Relaxed structures from a DFT study of Rh on Si's site in Si3N4 (P63/m)

They can include metastable forms and reference structures, such as a clean host or a free molecule. Learned potentials proposed many of the starting structures, and made any amorphous part.

A periodic cell (N96RhSi71, charge -5), relaxed in r2SCAN:
168
Lattice="0 13.1731 0 11.4083 6.5866 0 -3.8028 6.5866 -11.6244" pbc="T T T"
Rh 7.15 15.358 -11.495
N -2.262 8.555 -10.885
N 1.027 10.947 -10.894
N 3.779 10.915 -10.898
Si -2.25 11.635 -10.901
Si 5.351 11.651 -10.88
Si 2.42 11.988 -10.898
N -2.299 13.423 -10.895
N 1.273 15.076 -10.879
Si -0.245 15.87 -10.889
N -2.782 17.6 -10.897
N 0.002 17.573 -10.902
N 4.778 17.655 -10.892
N 7.629 17.674 -10.878
Si 1.637 18.198 -10.949
Si -1.371 18.637 -10.912
Si 6.26 18.562 -10.903
N 1.425 19.941 -10.912
N 5.194 21.727 -10.897
Si 3.597 22.386 -10.905
N 4.98 13.29 -10.821
Si -1.584 8.11 -9.469
Si 2.186 14.678 -9.463
Si 4.025 17.068 -9.482
Si 1.385 20.883 -9.456
Si 7.81 23.678 -9.452
N -1.38 6.366 -9.43
N 0.04 8.763 -9.393
Si 0.204 10.476 -9.445
N -1.342 11.233 -9.433
N 6.216 11.178 -9.436
N 2.335 12.941 -9.444
Si -2.414 14.33 -9.443
Si 5.157 14.317 -9.436
N -1.049 15.396 -9.419
N 3.749 15.361 -9.423
N 2.413 17.765 -9.448
N 6.176 19.566 -9.432
Si 6.021 21.264 -9.444
N 2.811 21.874 -9.447
N 7.607 21.959 -9.441
N 6.483 15.266 -9.282
Si -1.374 5.428 -7.997
N -2.399 8.569 -7.987
Si 3.596 9.235 -8.002
N 3.783 10.946 -8.006
N 1.021 10.974 -7.979
Si -2.222 11.644 -8.004
Si 5.368 11.643 -7.995
Si 2.412 12.004 -8
N 5.115 13.328 -7.95
N -2.389 13.385 -7.98
N 1.359 15.125 -7.996
Si -0.212 15.847 -7.977
Si 7.379 15.811 -8.044
N 0.003 17.557 -7.974
N 4.801 17.609 -7.999
N 7.605 17.553 -7.955
Si 1.599 18.221 -8.004
Si 6.229 18.589 -8.012
N 1.421 19.947 -7.987
N 5.188 21.733 -7.982
N 8.617 24.179 -7.996
Si -1.591 8.109 -6.553
N 2.38 12.96 -6.551
Si 5.213 14.327 -6.557
Si 2.234 14.693 -6.564
N 3.823 15.368 -6.555
Si 4.025 17.084 -6.558
N -1.393 6.381 -6.546
Si 1.382 7.73 -6.542
N 2.796 8.736 -6.544
N 0.01 8.778 -6.519
Si 0.199 10.498 -6.536
Si 7.81 10.504 -6.548
N -1.373 11.224 -6.528
N 6.214 11.179 -6.548
N -1.007 15.346 -6.524
N 6.619 15.333 -6.505
N 2.434 17.785 -6.54
N 6.203 19.552 -6.542
Si 8.999 20.915 -6.516
Si 6.025 21.273 -6.535
N 7.613 21.959 -6.535
N 0.011 4.383 -5.111
Si 1.6 5.059 -5.083
Si -1.362 5.434 -5.09
N 1.42 6.792 -5.085
N 5.187 8.548 -5.08
Si 3.602 9.253 -5.094
N 1.008 11.005 -5.085
N 3.782 10.97 -5.127
N 8.614 11.033 -5.116
Si 5.371 11.649 -5.104
Si 2.412 12.021 -5.098
N 5.227 13.369 -5.094
N 1.424 15.157 -5.122
N 9.007 15.164 -5.089
Si -0.177 15.825 -5.058
Si 7.415 15.85 -5.086
N 4.834 17.59 -5.101
N 7.615 17.572 -5.066
Si 9.199 18.272 -5.07
Si 6.234 18.611 -5.087
N 9.007 19.991 -5.054
Si 7.794 10.566 -3.65
N 6.168 11.158 -3.675
N 2.408 12.967 -3.658
N 10.052 13.003 -3.672
Si 2.252 14.71 -3.657
N 3.86 15.361 -3.697
N 2.464 4.644 -3.644
N 6.196 6.386 -3.632
Si 1.387 7.747 -3.629
Si 6.041 8.121 -3.609
N 0.016 8.801 -3.633
N 2.782 8.777 -3.649
N 7.623 8.828 -3.614
Si 0.205 10.517 -3.624
Si 5.219 14.312 -3.641
Si 9.836 14.705 -3.642
N -0.929 15.304 -3.639
N 6.624 15.332 -3.628
Si 4.029 17.076 -3.647
N 10.032 17.8 -3.622
Si 9.039 20.969 -3.555
N 0.016 4.452 -2.267
N 8.469 11.293 -2.287
N 1.485 15.232 -2.261
Si 1.593 5.069 -2.176
Si 6.22 5.421 -2.179
N 1.447 6.817 -2.179
N 5.138 8.516 -2.182
Si 3.59 9.275 -2.187
N 1.015 11.018 -2.182
N 3.806 10.98 -2.211
Si 5.433 11.62 -2.161
Si 2.435 12.031 -2.19
Si 10.022 12.036 -2.201
N 5.237 13.355 -2.199
N 9.007 15.159 -2.188
Si 7.415 15.838 -2.174
N 4.838 17.555 -2.199
N 7.606 17.555 -2.173
Si 9.188 18.276 -2.161
N 8.977 19.962 -2.161
Si -0.233 2.701 -2.015
N 9.582 9.411 -1.257
Si 8.084 10.307 -0.8
N 2.418 12.967 -0.757
N 3.832 15.354 -0.777
Si 4.009 3.886 -0.735
N 2.466 4.656 -0.736
N 6.104 6.329 -0.725
Si 1.395 7.755 -0.718
Si 9.071 7.803 -0.656
Si 5.951 8.063 -0.698
N 0.007 8.8 -0.726
N 2.764 8.815 -0.739
Si 0.2 10.523 -0.722
N 6.257 11.127 -0.749
N 9.998 12.986 -0.74
Si 5.178 14.308 -0.744
Si 2.156 14.722 -0.739
Si 9.832 14.68 -0.729
N 6.613 15.299 -0.736
N 10.014 17.785 -0.71
N 7.479 8.679 -0.614

A periodic cell (N48RhSi35, charge +2, net moment 1 μB), relaxed in HSE06:
84
Lattice="3.8028 -6.5866 5.8122 -7.6055 0 5.8122 -3.8028 -6.5866 -5.8122" pbc="T T T"
N -2.753 -8.789 -2.175
N -6.195 -6.396 -2.16
N -2.411 -4.593 -2.162
Si -3.979 -3.903 -2.09
N -1.032 -11.08 -0.846
Si -3.578 -9.283 -0.738
N -5.136 -8.545 -0.71
N -9.011 -6.788 -0.725
N -1.443 -6.768 -0.731
Si -6.218 -5.441 -0.707
Si -1.574 -5.032 -0.707
N -4.818 -4.415 -0.69
N -1.362 -1.971 -0.731
Rh -0.32 -10.397 0.73
N -2.674 -8.88 0.731
N -7.586 -8.772 0.741
N 0.025 -8.633 0.72
Si -5.995 -8.102 0.731
Si -8.973 -7.737 0.728
Si -1.457 -7.642 0.73
N -6.192 -6.383 0.737
N -2.416 -4.596 0.739
N -3.789 -2.197 0.715
Si -2.192 -1.542 0.73
Si -4.008 -3.908 0.756
Si -2.505 -12.084 2.196
Si -5.404 -11.669 2.158
N -3.813 -10.987 2.175
Si -3.581 -9.283 2.195
N -5.141 -8.543 2.178
N -9.02 -6.786 2.185
N -1.441 -6.77 2.193
Si -6.213 -5.434 2.183
Si 1.388 -5.414 2.176
Si -9.175 -5.066 2.217
Si -1.585 -5.031 2.193
N -7.597 -4.391 2.18
N -4.82 -4.406 2.192
N 0.012 -4.386 2.186
Si -7.358 -2.68 2.185
Si 0.231 -2.671 2.176
N -1.354 -1.969 2.185
N -1.035 -11.088 2.302
Si -7.775 -10.479 3.549
N -6.219 -11.197 3.615
N -2.753 -8.796 3.632
N 0.007 -8.783 3.584
Si -5.981 -8.089 3.631
Si 1.616 -8.117 3.628
Si -8.987 -7.734 3.633
Si -1.381 -7.739 3.636
N -6.195 -6.378 3.636
N 1.402 -6.393 3.615
N -2.422 -4.597 3.638
Si -4.009 -3.901 3.634
N -6.564 -2.176 3.634
N -3.783 -2.19 3.64
Si -2.187 -1.539 3.643
Si -5.165 -1.155 3.633
N -7.588 -8.771 3.671
Si -5.375 -11.661 5.051
N -3.796 -10.983 5.087
Si -3.56 -9.274 5.091
N -5.141 -8.548 5.078
N -1.393 -6.795 5.082
Si 1.3 -5.492 5.075
Si -6.211 -5.411 5.073
Si -1.608 -5.072 5.083
N -7.591 -4.381 5.09
N -4.817 -4.397 5.077
N -0.01 -4.4 5.092
Si -7.373 -2.665 5.086
N -6.199 -11.18 6.539
N -2.764 -8.768 6.54
Si -5.877 -8.039 6.535
Si -1.365 -7.746 6.537
N -6.17 -6.357 6.533
N 1.415 -6.394 6.54
N -2.432 -4.619 6.531
Si -4.007 -3.898 6.514
N -6.569 -2.173 6.54
N -5.145 -8.552 7.992
N -1.384 -6.795 7.988
N -4.816 -4.401 7.963

A periodic cell (N48RhSi35, charge +1), relaxed in HSE06:
84
Lattice="3.8028 -6.5866 5.8122 -7.6055 0 5.8122 -3.8028 -6.5866 -5.8122" pbc="T T T"
N -2.761 -8.777 -2.178
N -6.228 -6.402 -2.152
N -2.396 -4.575 -2.157
Si -3.989 -3.933 -2.112
N -1.024 -11.123 -0.871
Si -3.572 -9.292 -0.74
N -5.133 -8.544 -0.71
N -9.024 -6.78 -0.724
N -1.451 -6.762 -0.737
Si -6.232 -5.44 -0.709
Si -1.574 -5.026 -0.713
N -4.819 -4.43 -0.689
N -1.368 -1.968 -0.729
Rh -0.376 -10.343 0.729
N -2.655 -8.89 0.729
N -7.591 -8.771 0.731
N 0.025 -8.593 0.722
Si -5.998 -8.104 0.73
Si -8.978 -7.729 0.727
Si -1.445 -7.633 0.728
N -6.201 -6.384 0.74
N -2.416 -4.593 0.74
Si -4.013 -3.913 0.75
N -3.797 -2.2 0.724
Si -2.203 -1.533 0.73
Si -2.474 -12.071 2.199
Si -5.397 -11.662 2.163
N -3.808 -10.992 2.17
Si -3.574 -9.293 2.195
N -5.136 -8.542 2.173
N -9.025 -6.778 2.182
N -1.458 -6.767 2.198
Si -6.227 -5.431 2.184
Si 1.385 -5.417 2.179
Si -9.203 -5.05 2.197
Si -1.589 -5.03 2.195
N -7.607 -4.389 2.182
N -4.823 -4.411 2.191
N 0.008 -4.382 2.185
Si -7.369 -2.679 2.187
Si 0.225 -2.666 2.177
N -1.362 -1.966 2.187
N -1.016 -11.141 2.324
N -6.205 -11.181 3.609
Si -7.784 -10.503 3.57
N -2.762 -8.79 3.634
N -0.004 -8.798 3.603
Si -5.992 -8.098 3.627
Si 1.595 -8.122 3.629
Si -8.983 -7.733 3.626
Si -1.38 -7.746 3.639
N -6.201 -6.38 3.636
N 1.368 -6.402 3.608
N -2.425 -4.593 3.64
Si -4.014 -3.9 3.633
N -6.569 -2.175 3.636
N -3.791 -2.191 3.641
Si -2.194 -1.533 3.647
Si -5.171 -1.147 3.637
N -7.593 -8.778 3.651
Si -5.403 -11.643 5.07
N -3.806 -10.98 5.092
Si -3.569 -9.273 5.09
N -5.144 -8.539 5.076
N -1.409 -6.797 5.085
Si 1.325 -5.48 5.07
Si -6.211 -5.412 5.074
Si -1.607 -5.072 5.085
N -7.588 -4.378 5.096
N -4.815 -4.399 5.077
N -0.013 -4.405 5.088
Si -7.38 -2.661 5.088
N -6.227 -11.155 6.539
N -2.771 -8.769 6.541
Si -5.894 -8.043 6.535
Si -1.371 -7.746 6.541
N -6.167 -6.352 6.531
N 1.391 -6.395 6.538
N -2.431 -4.616 6.532
Si -4.009 -3.899 6.519
N -6.574 -2.167 6.541
N -5.149 -8.543 7.994
N -1.401 -6.794 7.989
N -4.816 -4.407 7.962

A periodic cell (N48RhSi35, net moment 1 μB), relaxed in HSE06:
84
Lattice="3.8028 -6.5866 5.8122 -7.6055 0 5.8122 -3.8028 -6.5866 -5.8122" pbc="T T T"
N -2.761 -8.773 -2.178
N -2.396 -4.563 -2.168
Si -4.017 -3.973 -2.153
N -6.273 -6.429 -2.137
N -1.041 -11.185 -0.861
Si -3.555 -9.303 -0.735
N -5.124 -8.552 -0.704
N -9.029 -6.771 -0.719
N -1.463 -6.75 -0.745
Si -6.241 -5.45 -0.713
Si -1.578 -5.019 -0.727
N -4.816 -4.456 -0.696
N -1.376 -1.971 -0.734
Rh -0.418 -10.262 0.737
N -2.621 -8.892 0.728
N -7.591 -8.768 0.732
N 0.085 -8.495 0.708
Si -5.993 -8.107 0.734
Si -8.979 -7.719 0.729
Si -1.395 -7.624 0.723
N -6.203 -6.389 0.745
N -2.411 -4.588 0.735
Si -4.017 -3.928 0.738
N -3.806 -2.216 0.721
Si -2.215 -1.545 0.727
Si -2.476 -12.096 2.202
Si -5.403 -11.658 2.175
N -3.811 -11 2.166
Si -3.558 -9.305 2.19
N -5.126 -8.545 2.173
N -9.022 -6.769 2.181
N -1.471 -6.761 2.199
Si -6.23 -5.433 2.187
Si 1.395 -5.411 2.186
Si -9.216 -5.027 2.17
Si -1.588 -5.03 2.193
N -7.599 -4.387 2.191
N -4.817 -4.423 2.189
N 0.01 -4.38 2.185
Si -7.366 -2.678 2.188
Si 0.224 -2.665 2.178
N -1.366 -1.97 2.188
N -1.032 -11.227 2.319
N -6.206 -11.173 3.619
Si -7.804 -10.519 3.618
N -2.755 -8.798 3.63
N -0.017 -8.825 3.593
Si -5.99 -8.104 3.632
Si 1.579 -8.138 3.615
Si -1.375 -7.752 3.631
Si -8.978 -7.727 3.624
N -6.198 -6.38 3.64
N 1.324 -6.425 3.594
N -2.423 -4.59 3.642
Si -4.012 -3.9 3.629
N -6.563 -2.173 3.64
N -3.794 -2.195 3.637
Si -5.168 -1.139 3.644
N -7.595 -8.782 3.656
Si -2.197 -1.542 3.654
Si -5.417 -11.621 5.098
N -3.801 -10.98 5.087
Si -3.563 -9.277 5.087
N -5.119 -8.516 5.072
N -1.419 -6.803 5.082
Si 1.329 -5.502 5.067
Si -6.202 -5.399 5.075
Si -1.606 -5.074 5.088
N -7.587 -4.373 5.095
N -4.811 -4.381 5.074
N -0.014 -4.413 5.09
Si -7.384 -2.656 5.087
N -6.205 -11.099 6.54
N -2.765 -8.775 6.542
Si -5.877 -8.01 6.531
Si -1.371 -7.748 6.541
N 1.342 -6.424 6.538
N -6.103 -6.308 6.531
N -2.436 -4.62 6.536
Si -4.011 -3.898 6.532
N -6.577 -2.162 6.541
N -5.131 -8.524 7.993
N -1.413 -6.795 7.991
N -4.813 -4.394 7.98

A periodic cell (N48RhSi35, charge -1, net moment 2 μB), relaxed in HSE06:
84
Lattice="3.8028 -6.5866 5.8122 -7.6055 0 5.8122 -3.8028 -6.5866 -5.8122" pbc="T T T"
N -2.771 -8.763 -2.182
N -2.388 -4.554 -2.161
N -6.314 -6.449 -2.123
Si -4.023 -3.98 -2.136
N -1.105 -11.133 -0.965
Si -3.547 -9.314 -0.733
N -5.124 -8.558 -0.706
N -9.034 -6.776 -0.725
N -1.483 -6.749 -0.745
Si -6.242 -5.452 -0.712
Si -1.579 -5.024 -0.725
N -4.813 -4.463 -0.667
N -1.378 -1.968 -0.74
N -2.632 -8.894 0.73
N -7.591 -8.766 0.712
N 0.086 -8.49 0.671
Si -5.992 -8.11 0.733
Si -8.981 -7.717 0.727
Si -1.368 -7.652 0.716
N -6.206 -6.392 0.749
N -2.404 -4.581 0.741
Si -4.011 -3.927 0.747
N -3.804 -2.213 0.727
Si -2.214 -1.531 0.722
Rh -0.422 -10.326 0.78
Si -2.472 -12.098 2.216
Si -5.408 -11.657 2.175
N -3.818 -11.005 2.166
Si -3.557 -9.31 2.184
N -5.128 -8.548 2.173
N -9.02 -6.772 2.182
N -1.484 -6.768 2.193
Si -6.23 -5.437 2.19
Si 1.406 -5.413 2.181
Si -9.216 -5.029 2.172
Si -1.582 -5.041 2.192
N -7.594 -4.39 2.198
N -4.814 -4.43 2.191
N 0.013 -4.382 2.185
Si -7.374 -2.681 2.185
Si 0.222 -2.666 2.179
N -1.369 -1.968 2.186
N -1.053 -11.258 2.417
N -6.215 -11.172 3.614
Si -7.822 -10.507 3.6
N -7.596 -8.773 3.621
N -2.761 -8.799 3.628
N -0.024 -8.831 3.612
Si -5.995 -8.11 3.634
Si 1.567 -8.146 3.602
Si -1.377 -7.758 3.623
Si -8.979 -7.726 3.627
N -6.194 -6.381 3.642
N 1.3 -6.441 3.577
N -2.422 -4.595 3.638
Si -4.01 -3.908 3.623
N -6.565 -2.175 3.637
N -3.797 -2.207 3.628
Si -5.167 -1.143 3.64
Si -2.203 -1.548 3.655
Si 1.344 -5.487 5.042
Si -5.427 -11.621 5.099
N -3.803 -10.984 5.085
Si -3.569 -9.28 5.084
N -5.119 -8.52 5.07
N -1.431 -6.809 5.079
Si -6.2 -5.404 5.078
Si -1.606 -5.08 5.087
N -7.586 -4.375 5.098
N -4.811 -4.383 5.061
N -0.025 -4.42 5.086
Si -7.388 -2.656 5.083
N -6.199 -11.137 6.547
N -2.765 -8.782 6.54
Si -5.917 -8.024 6.524
Si -1.375 -7.751 6.537
N 1.351 -6.412 6.529
N -6.09 -6.307 6.527
N -2.438 -4.622 6.53
Si -4.011 -3.897 6.514
N -6.582 -2.159 6.539
N -4.812 -4.385 7.944
N -5.135 -8.532 7.985
N -1.421 -6.799 7.986

A periodic cell (N48RhSi35, charge -2, net moment 3 μB), relaxed in HSE06:
84
Lattice="3.8028 -6.5866 5.8122 -7.6055 0 5.8122 -3.8028 -6.5866 -5.8122" pbc="T T T"
N -2.79 -8.746 -2.166
N -2.371 -4.558 -2.169
N -6.305 -6.445 -2.128
Si -4.009 -3.968 -2.136
N -1.126 -11.145 -0.994
Si -3.579 -9.282 -0.715
N -5.169 -8.566 -0.712
N -8.992 -6.805 -0.736
N -1.478 -6.745 -0.735
Si -6.203 -5.446 -0.719
Si -1.573 -5.027 -0.725
N -4.772 -4.471 -0.651
N -1.375 -1.956 -0.733
Rh -0.357 -10.396 0.732
N -7.595 -8.771 0.718
N -2.781 -8.747 0.735
Si -6.003 -8.107 0.742
Si -8.974 -7.715 0.737
Si -1.402 -7.657 0.74
N -2.381 -4.567 0.748
N -3.799 -2.208 0.738
Si -2.213 -1.515 0.727
N 0.044 -8.449 0.757
N -6.19 -6.388 0.751
Si -3.988 -3.925 0.756
Si -2.464 -12.058 2.221
Si -5.405 -11.654 2.182
N -3.828 -10.986 2.158
Si -3.583 -9.28 2.186
N -5.172 -8.558 2.195
N -8.979 -6.801 2.211
N -1.505 -6.749 2.217
Si -6.204 -5.441 2.2
Si 1.417 -5.409 2.19
Si -9.165 -5.06 2.174
Si -1.571 -5.036 2.204
N -7.552 -4.389 2.234
N -4.787 -4.442 2.196
N 0.024 -4.373 2.196
Si -7.38 -2.68 2.192
Si 0.223 -2.657 2.19
N -1.37 -1.964 2.187
N -1.103 -11.174 2.456
N -6.199 -11.192 3.63
Si -7.807 -10.524 3.616
N -2.786 -8.76 3.634
Si 1.56 -8.14 3.608
Si -1.38 -7.748 3.63
N 1.281 -6.439 3.58
Si -3.999 -3.91 3.629
N -6.57 -2.167 3.642
N -3.8 -2.213 3.611
Si -5.163 -1.152 3.635
N -7.601 -8.788 3.655
N -0.025 -8.82 3.655
Si -6.01 -8.118 3.661
Si -8.978 -7.74 3.657
N -6.179 -6.385 3.656
N -2.411 -4.582 3.651
Si -2.216 -1.542 3.651
Si 1.335 -5.474 5.047
Si -5.362 -11.652 5.103
N -3.752 -10.978 5.052
Si -3.577 -9.272 5.089
N -5.141 -8.536 5.097
N -1.428 -6.8 5.091
Si -6.193 -5.403 5.09
Si -1.602 -5.072 5.099
N -7.578 -4.37 5.11
N -4.807 -4.375 5.063
N -0.03 -4.401 5.1
Si -7.388 -2.65 5.091
N -6.062 -11.247 6.544
N -2.766 -8.777 6.547
Si -5.97 -8.029 6.546
Si -1.372 -7.75 6.541
N 1.35 -6.399 6.54
N -6.058 -6.295 6.535
N -2.442 -4.626 6.538
Si -4.008 -3.897 6.52
N -6.585 -2.146 6.547
N -4.8 -4.38 7.949
N -5.141 -8.536 7.996
N -1.417 -6.798 7.988

A periodic cell (N48RhSi35, charge -3), relaxed in HSE06:
84
Lattice="3.8028 -6.5866 5.8122 -7.6055 0 5.8122 -3.8028 -6.5866 -5.8122" pbc="T T T"
N -2.789 -8.714 -2.176
N -6.189 -6.412 -2.19
N -2.362 -4.602 -2.149
N -1.178 -10.942 -0.899
Si -6.131 -5.408 -0.764
N -4.711 -4.446 -0.763
Si -3.56 -9.269 -0.709
N -5.168 -8.575 -0.731
N -8.964 -6.801 -0.747
N -1.369 -6.8 -0.703
Si -1.563 -5.077 -0.717
N -1.349 -1.948 -0.714
N -7.576 -8.765 0.71
N -2.812 -8.71 0.723
Si -8.947 -7.709 0.733
N -6.149 -6.379 0.711
N -2.373 -4.597 0.74
Si -3.963 -3.922 0.676
N -3.777 -2.191 0.738
Si -2.191 -1.491 0.734
Si -5.948 -8.121 0.758
Si -1.361 -7.775 0.757
N 0.004 -8.753 0.863
Rh -0.239 -10.721 1.145
N -4.021 -11.051 2.106
N -4.77 -4.419 2.144
Si -2.606 -11.989 2.214
Si -3.371 -9.438 2.231
N -5.116 -8.604 2.186
N -8.978 -6.786 2.198
N -1.416 -6.771 2.198
Si -6.171 -5.443 2.17
Si 1.407 -5.434 2.181
Si -1.565 -5.064 2.191
Si -9.154 -5.034 2.18
N -7.523 -4.396 2.236
N 0.025 -4.38 2.195
Si -7.376 -2.688 2.201
Si 0.239 -2.664 2.192
N -1.359 -1.979 2.179
N -1.768 -10.547 2.518
Si -0.216 -10.461 3.423
N -6.283 -11.249 3.641
N -7.578 -8.775 3.619
Si -5.964 -8.143 3.615
Si 1.578 -8.112 3.638
Si -8.951 -7.741 3.65
N -6.141 -6.396 3.626
N 1.37 -6.401 3.615
N -2.423 -4.617 3.636
Si -4.002 -3.917 3.604
N -3.788 -2.208 3.61
Si -2.196 -1.534 3.638
Si -5.169 -1.171 3.638
Si -7.854 -10.494 3.658
N -0.006 -8.748 3.701
N -2.867 -8.576 3.702
Si -1.38 -7.715 3.659
N -6.568 -2.183 3.656
N -3.711 -10.962 4.984
N -4.839 -4.378 5.044
Si -5.323 -11.641 5.05
Si -3.594 -9.236 5.093
N -5.191 -8.581 5.111
N -1.385 -6.775 5.123
Si -6.204 -5.452 5.08
Si 1.378 -5.394 5.058
Si -1.609 -5.062 5.103
N -7.573 -4.395 5.12
N -0.043 -4.388 5.097
Si -7.379 -2.678 5.103
N -5.955 -11.183 6.499
Si -1.372 -7.763 6.539
N -6.152 -6.388 6.534
N -2.531 -4.675 6.506
Si -4.05 -3.881 6.509
N -6.562 -2.152 6.547
N -2.774 -8.777 6.556
Si -6.039 -8.157 6.569
N 1.452 -6.347 6.563
N -4.827 -4.38 7.947
N -5.142 -8.555 8.021
N -1.455 -6.832 7.992
Si -1.749 -5.115 7.978

A periodic cell (N48RhSi35, charge -4, net moment 1 μB), relaxed in HSE06:
84
Lattice="3.8028 -6.5866 5.8122 -7.6055 0 5.8122 -3.8028 -6.5866 -5.8122" pbc="T T T"
N -2.791 -8.716 -2.175
N -6.168 -6.389 -2.22
N -2.318 -4.553 -2.123
N -1.142 -11.004 -0.885
N -8.961 -6.801 -0.75
Si -6.142 -5.399 -0.788
Si -3.567 -9.262 -0.706
N -5.174 -8.567 -0.741
N -1.383 -6.787 -0.708
Si -1.542 -5.066 -0.711
N -4.698 -4.476 -0.747
N -1.346 -1.957 -0.724
N -7.578 -8.761 0.708
N -2.821 -8.695 0.719
Si -1.351 -7.776 0.75
Si -8.948 -7.702 0.735
N -6.162 -6.375 0.699
N -2.361 -4.594 0.749
Si -3.962 -3.945 0.686
N -3.791 -2.221 0.741
Si -2.211 -1.508 0.716
N -0.012 -8.734 0.822
Si -5.951 -8.116 0.754
Rh -0.345 -10.907 1.246
N -3.965 -11.059 2.061
Si -2.464 -11.941 2.15
Si -3.348 -9.435 2.242
N -5.126 -8.605 2.183
N -8.973 -6.79 2.207
N -1.418 -6.77 2.201
Si -6.188 -5.442 2.164
Si 1.419 -5.432 2.173
Si -1.555 -5.067 2.197
Si -9.189 -5.038 2.186
N -7.539 -4.396 2.225
N -4.771 -4.432 2.154
N 0.033 -4.377 2.19
Si -7.388 -2.688 2.195
Si 0.237 -2.659 2.189
N -1.36 -1.975 2.166
N -1.811 -10.435 2.637
Si -0.217 -10.486 3.447
N -6.252 -11.235 3.633
N -7.585 -8.781 3.62
Si -5.971 -8.146 3.613
Si 1.573 -8.119 3.629
N -6.146 -6.394 3.624
N 1.363 -6.408 3.594
N -2.414 -4.611 3.638
Si -3.992 -3.91 3.605
N -3.783 -2.199 3.604
Si -2.191 -1.508 3.623
Si -5.169 -1.165 3.631
Si -7.84 -10.506 3.673
N -0.004 -8.755 3.715
N -2.906 -8.519 3.718
Si -8.953 -7.74 3.656
Si -1.383 -7.722 3.658
N -6.568 -2.184 3.651
N -3.725 -10.949 5
N -4.82 -4.376 5.046
Si -5.336 -11.636 5.072
Si -3.609 -9.219 5.097
N -5.209 -8.581 5.113
N -1.387 -6.773 5.122
Si -6.185 -5.449 5.081
Si 1.376 -5.417 5.051
Si -1.597 -5.06 5.105
N -7.549 -4.392 5.132
N -0.033 -4.382 5.072
Si -7.375 -2.675 5.101
N -6.008 -11.224 6.513
Si -1.365 -7.761 6.54
N -6.119 -6.375 6.53
N 1.342 -6.403 6.508
N -2.511 -4.663 6.512
Si -4.034 -3.881 6.517
N -6.559 -2.148 6.545
N -2.778 -8.77 6.557
Si -6.077 -8.157 6.562
N -5.153 -8.555 8.009
N -1.464 -6.832 7.991
Si -1.693 -5.103 7.975
N -4.814 -4.378 7.955

A periodic cell (N48RhSi35, charge -5), relaxed in HSE06:
84
Lattice="3.8028 -6.5866 5.8122 -7.6055 0 5.8122 -3.8028 -6.5866 -5.8122" pbc="T T T"
N -2.788 -8.705 -2.164
N -6.201 -6.397 -2.176
N -2.457 -4.647 -2.078
N -1.16 -10.927 -0.853
N -8.752 -6.793 -0.9
Si -3.576 -9.265 -0.714
N -5.181 -8.551 -0.716
N -1.413 -6.789 -0.658
Si -6.282 -5.411 -0.737
Si -1.591 -5.078 -0.696
N -4.846 -4.403 -0.685
N -1.355 -1.932 -0.729
N -7.647 -8.69 0.718
N -2.818 -8.73 0.743
Si -6.06 -8.083 0.735
Si -9.13 -7.394 0.735
N -6.186 -6.351 0.733
N -10.129 -5.901 0.727
Si -4.028 -3.927 0.733
N -3.784 -2.206 0.715
Si -2.2 -1.485 0.725
N 0.032 -8.629 0.789
Si -1.359 -7.768 0.766
N -2.423 -4.604 0.769
Si -9.366 -5.051 2.122
Si -2.399 -11.974 2.194
N -3.853 -10.993 2.162
Si -3.591 -9.288 2.184
N -5.174 -8.532 2.183
N -1.456 -6.774 2.212
Si -6.314 -5.417 2.188
Si 1.421 -5.394 2.186
Si -1.577 -5.058 2.202
N -7.665 -4.36 2.184
N -4.851 -4.419 2.185
N 0.008 -4.361 2.196
Si -7.402 -2.671 2.19
Si 0.249 -2.635 2.179
N -1.357 -1.951 2.177
N -1.151 -10.927 2.328
N -8.747 -6.77 2.369
N -3.76 -2.241 3.546
N -6.281 -11.297 3.559
Si -0.224 -10.511 3.612
N -2.795 -8.753 3.638
Si 1.584 -8.076 3.625
Si -1.378 -7.754 3.63
N 1.337 -6.37 3.623
N -2.442 -4.63 3.64
Si -4.023 -3.924 3.618
N -6.549 -2.183 3.633
Si -2.201 -1.511 3.638
Si -5.117 -1.172 3.587
Si -7.811 -10.507 3.698
N -7.544 -8.794 3.69
N 0.008 -8.771 3.684
Si -5.992 -8.075 3.654
Si -8.908 -7.749 3.701
N -6.162 -6.341 3.655
N -3.86 -10.963 5.086
Si -3.607 -9.273 5.089
N -5.094 -8.418 5.08
N -1.437 -6.795 5.081
Si -6.203 -5.407 5.115
Si 1.393 -5.381 5.078
Si -1.622 -5.064 5.1
N -7.6 -4.368 5.117
N -4.825 -4.353 5.077
N -0.052 -4.387 5.097
Si -7.366 -2.644 5.099
Si -5.558 -11.655 5.158
N -2.767 -8.784 6.539
Si -1.373 -7.766 6.51
N 1.381 -6.365 6.538
N -2.477 -4.609 6.522
Si -4.044 -3.795 6.545
N -6.566 -2.135 6.542
Rh -7.085 -10.613 6.559
Si -6.013 -8.143 6.554
N -6.12 -6.326 6.552
N -1.4 -6.823 7.931
N -5.095 -8.417 8.03
Si -1.628 -5.097 7.971
N -4.828 -4.332 7.977
